Relaxed structures: MnBiVO5

In MnBiVO5, one V atom in 4 was replaced by Ti or Hf. All runs used one cell of 32 atoms, in which the atoms and the lattice relaxed.

MnBiVO5 (P1), spin-polarized, relaxed in HSE06:
32
Lattice="3.3006 -2.6798 6.1911 -2.9373 4.2318 6.1223 -4.5531 -6.8901 0.0207" pbc="T T T"
O -2.291 -4.603 1.355
O -1.638 -1.858 1.646
O -0.536 0.925 2.295
V -2.36 -3.228 2.39
O -3.959 -2.899 2.662
O -2.69 -6.661 3.525
V -4.288 -6.331 3.798
O -1.559 -3.594 3.873
Mn -5.028 -2.802 4.475
Mn 0.368 -2.813 4.499
O -0.458 -0.811 4.522
O -4.355 -4.956 4.832
Bi -2.359 -4.336 5.9
O -3.404 -2.53 5.862
O 1.992 -2.541 5.886
Bi -3.202 2.565 5.855
O -6.181 -2.797 6.448
Bi -1.831 -1.002 6.435
Bi -0.988 -7.903 6.48
O -0.786 -2.807 6.473
O 0.167 -0.381 7.502
O -3.732 -4.527 7.813
Mn -4.557 -2.525 7.835
Mn 0.838 -2.535 7.859
O -2.63 -1.745 8.462
V 0.098 0.993 8.537
O -1.5 1.322 8.808
O -0.232 -2.44 9.671
V -1.829 -2.11 9.944
O -3.654 -6.263 10.04
O -2.552 -3.48 10.689
O -1.897 -0.735 10.978

MnBiVO5 (started in P1), spin-polarized, relaxed in PBEsol:
{"group": "P-1", "cell": {"a": 5.295, "b": 6.836, "c": 6.952, "alpha": 110.48, "beta": 107.46, "gamma": 96.09}, "sites": [["Bi", "2i", 0.0993, 0.2622, 0.0369], ["Mn", "2i", 0.3282, 0.8663, 0.7274], ["O", "2i", 0.0804, 0.2796, 0.3697], ["O", "2i", 0.2304, 0.1531, 0.7297], ["O", "2i", 0.2702, 0.9976, 0.0529], ["O", "2i", 0.3788, 0.7443, 0.4352], ["O", "2i", 0.4266, 0.588, 0.7896], ["V", "2i", 0.3397, 0.317, 0.6128]]}

MnBiVO5 (P1), spin-polarized, relaxed in r2SCAN:
32
Lattice="3.2221 -2.6225 6.1108 -2.9063 4.2027 6.0902 -4.5546 -6.8774 0.0208" pbc="T T T"
O -2.285 -4.586 1.305
O -1.657 -1.805 1.657
O -0.539 0.948 2.259
V -2.387 -3.212 2.363
O -4.015 -2.901 2.627
O -2.657 -6.622 3.508
V -4.287 -6.314 3.768
O -1.579 -3.596 3.851
Mn -5.025 -2.847 4.435
Mn 0.317 -2.821 4.435
O -0.462 -0.845 4.452
O -4.393 -4.943 4.83
O -3.431 -2.515 5.797
O 1.91 -2.489 5.797
Bi -2.361 -4.331 5.897
Bi -3.148 2.52 5.877
Bi -1.09 -7.816 6.343
Bi -1.877 -0.965 6.322
O -6.149 -2.808 6.425
O -0.807 -2.782 6.425
O 0.15 -0.357 7.395
O -3.776 -4.453 7.767
Mn -4.555 -2.477 7.788
Mn 0.786 -2.451 7.788
O -2.659 -1.7 8.37
V 0.048 1.017 8.453
O -1.58 1.328 8.717
O -0.222 -2.393 9.598
V -1.852 -2.085 9.859
O -3.698 -6.245 9.961
O -2.582 -3.494 10.563
O -1.958 -0.714 10.92

Ti substituting for V in MnBiVO5 (P1), 1 in 4, spin-polarized, relaxed in HSE06:
32
Lattice="3.2526 -2.7411 6.1844 -2.9148 4.2758 6.1037 -4.486 -6.9829 0.0487" pbc="T T T"
O -2.263 -4.59 1.376
O -1.602 -1.867 1.665
O -0.608 0.999 2.219
V -2.352 -3.237 2.415
O -3.953 -2.89 2.645
O -2.481 -6.815 3.225
Ti -4.143 -6.43 3.731
O -1.606 -3.59 3.931
Mn -4.958 -2.92 4.497
Mn 0.332 -2.862 4.506
O -0.426 -0.863 4.559
O -4.151 -4.968 4.822
O 1.988 -2.645 5.861
Bi -3.239 2.532 5.854
Bi -2.348 -4.424 5.973
O -3.447 -2.597 6.042
Bi -1.693 -0.973 6.346
Bi -1.011 -8.06 6.537
O -0.766 -2.816 6.486
O -6.03 -2.815 6.579
O 0.156 -0.369 7.467
Mn -4.459 -2.533 7.72
O -3.728 -4.622 7.844
Mn 0.814 -2.61 7.87
O -2.766 -1.888 8.503
V 0.066 0.984 8.545
O -1.54 1.26 8.809
O -0.277 -2.488 9.628
V -1.878 -2.223 9.951
O -3.617 -6.392 10.068
O -2.473 -3.619 10.708
O -1.912 -0.835 11.011

Ti substituting for V in MnBiVO5 (P1), 1 in 4, spin-polarized, relaxed in PBEsol:
32
Lattice="3.1829 -2.6605 6.1062 -2.8351 4.1709 6.0271 -4.4732 -6.8826 0.0452" pbc="T T T"
O -2.21 -4.528 1.291
O -1.639 -1.749 1.674
O -0.622 0.987 2.177
V -2.348 -3.185 2.377
O -3.991 -2.897 2.621
O -2.443 -6.676 3.213
Ti -4.142 -6.354 3.688
O -1.563 -3.567 3.888
Mn -4.906 -2.928 4.425
Mn 0.302 -2.859 4.457
O -0.416 -0.927 4.476
O -4.192 -4.891 4.798
O 1.899 -2.532 5.755
Bi -3.11 2.455 5.831
Bi -2.303 -4.418 5.913
O -3.431 -2.544 5.913
Bi -1.752 -0.952 6.261
Bi -1.071 -7.843 6.402
O -0.749 -2.812 6.429
O -5.957 -2.842 6.495
O 0.179 -0.407 7.364
Mn -4.395 -2.501 7.62
O -3.715 -4.509 7.748
Mn 0.773 -2.484 7.772
O -2.71 -1.832 8.345
V 0.066 0.965 8.443
O -1.574 1.226 8.716
O -0.199 -2.419 9.525
V -1.84 -2.187 9.827
O -3.567 -6.316 9.966
O -2.441 -3.634 10.556
O -1.939 -0.794 10.891

Ti substituting for V in MnBiVO5 (P1), 1 in 4, spin-polarized, relaxed in r2SCAN:
32
Lattice="3.1948 -2.6797 6.1237 -2.8822 4.2288 6.0756 -4.4964 -6.9418 0.0446" pbc="T T T"
O -2.25 -4.566 1.316
O -1.625 -1.806 1.677
O -0.609 1.017 2.195
V -2.371 -3.215 2.384
O -4.003 -2.892 2.608
O -2.465 -6.746 3.231
Ti -4.161 -6.392 3.708
O -1.619 -3.587 3.906
Mn -4.953 -2.931 4.451
Mn 0.295 -2.869 4.462
O -0.44 -0.894 4.496
O -4.199 -4.935 4.822
O 1.923 -2.573 5.791
Bi -3.161 2.5 5.877
Bi -2.342 -4.42 5.957
O -3.461 -2.565 5.973
Bi -1.757 -0.953 6.273
Bi -1.096 -7.931 6.424
O -0.789 -2.802 6.448
O -6.03 -2.828 6.544
O 0.144 -0.37 7.395
Mn -4.451 -2.502 7.675
O -3.753 -4.548 7.797
Mn 0.768 -2.515 7.813
O -2.747 -1.83 8.413
V 0.036 0.991 8.479
O -1.596 1.264 8.735
O -0.249 -2.44 9.591
V -1.88 -2.185 9.888
O -3.646 -6.351 10.006
O -2.497 -3.614 10.614
O -1.957 -0.796 10.955

Hf substituting for V in MnBiVO5 (P1), 1 in 4, spin-polarized, relaxed in HSE06:
32
Lattice="3.2383 -2.7233 6.2046 -2.9492 4.3367 6.1855 -4.5185 -7.0429 0.0317" pbc="T T T"
O -2.385 -4.625 1.425
O -1.618 -1.898 1.665
O -0.679 1.079 2.117
V -2.396 -3.248 2.443
O -3.977 -2.851 2.711
O -2.391 -6.923 3.226
Hf -4.19 -6.471 3.721
O -1.648 -3.63 3.952
Mn 0.276 -2.915 4.534
Mn -5.003 -2.905 4.555
O -0.518 -0.929 4.619
O -4.2 -4.917 4.908
O 1.953 -2.651 5.851
Bi -3.273 2.588 5.916
Bi -2.404 -4.414 6.061
O -3.488 -2.58 6.109
Bi -1.76 -0.971 6.413
Bi -1.058 -8.099 6.469
O -6.097 -2.797 6.644
O -0.818 -2.813 6.551
O 0.066 -0.292 7.536
Mn -4.487 -2.534 7.793
O -3.789 -4.623 7.901
Mn 0.774 -2.609 7.873
O -2.781 -1.863 8.56
V 0.016 1.047 8.626
O -1.577 1.353 8.926
O -0.281 -2.431 9.665
V -1.881 -2.183 10.007
O -3.681 -6.391 10.128
O -2.451 -3.582 10.774
O -1.929 -0.794 11.072

Hf substituting for V in MnBiVO5 (P1), 1 in 4, spin-polarized, relaxed in PBEsol:
32
Lattice="3.1643 -2.6366 6.1189 -2.8702 4.2179 6.1028 -4.5111 -6.9293 0.0325" pbc="T T T"
O -2.317 -4.562 1.336
O -1.649 -1.771 1.679
O -0.686 1.089 2.078
V -2.386 -3.194 2.402
O -4.014 -2.864 2.681
O -2.357 -6.774 3.232
Hf -4.194 -6.393 3.668
O -1.612 -3.608 3.911
Mn -4.954 -2.916 4.473
Mn 0.247 -2.908 4.48
O -0.522 -0.991 4.521
O -4.241 -4.854 4.876
O 1.858 -2.525 5.745
Bi -3.141 2.506 5.902
Bi -2.359 -4.405 5.994
O -3.486 -2.534 5.977
Bi -1.123 -7.86 6.323
Bi -1.823 -0.941 6.308
O -0.808 -2.802 6.483
O -6.036 -2.828 6.57
O 0.074 -0.338 7.419
Mn -4.431 -2.496 7.69
O -3.781 -4.512 7.804
Mn 0.724 -2.46 7.768
O -2.743 -1.806 8.399
V 0.011 1.021 8.516
O -1.616 1.323 8.822
O -0.217 -2.363 9.549
V -1.855 -2.147 9.875
O -3.642 -6.302 10.022
O -2.43 -3.598 10.617
O -1.964 -0.755 10.946

Hf substituting for V in MnBiVO5 (P1), 1 in 4, spin-polarized, relaxed in r2SCAN:
32
Lattice="3.1805 -2.6576 6.1392 -2.9148 4.2768 6.1494 -4.5344 -6.9904 0.0302" pbc="T T T"
O -2.354 -4.601 1.36
O -1.638 -1.829 1.678
O -5.208 -5.884 2.129
V -2.411 -3.224 2.407
O -4.027 -2.86 2.663
O -2.383 -6.844 3.239
Hf -4.211 -6.43 3.692
O -1.666 -3.625 3.926
Mn -4.999 -2.92 4.498
Mn 0.241 -2.917 4.487
O -0.539 -0.956 4.546
O -4.246 -4.892 4.9
O 1.889 -2.567 5.779
Bi -3.193 2.55 5.94
Bi -2.397 -4.408 6.038
O -3.51 -2.552 6.035
Bi -1.827 -0.946 6.326
Bi -1.144 -7.954 6.354
O -0.844 -2.795 6.504
O -6.105 -2.815 6.61
O 0.051 -0.304 7.453
Mn -4.484 -2.499 7.742
O -3.815 -4.55 7.85
Mn 0.724 -2.494 7.811
O -2.772 -1.805 8.467
V -0.013 1.046 8.552
O -1.632 1.353 8.842
O -0.259 -2.382 9.62
V -1.889 -2.146 9.937
O -3.713 -6.343 10.059
O -2.48 -3.578 10.675
O -1.978 -0.758 11.011
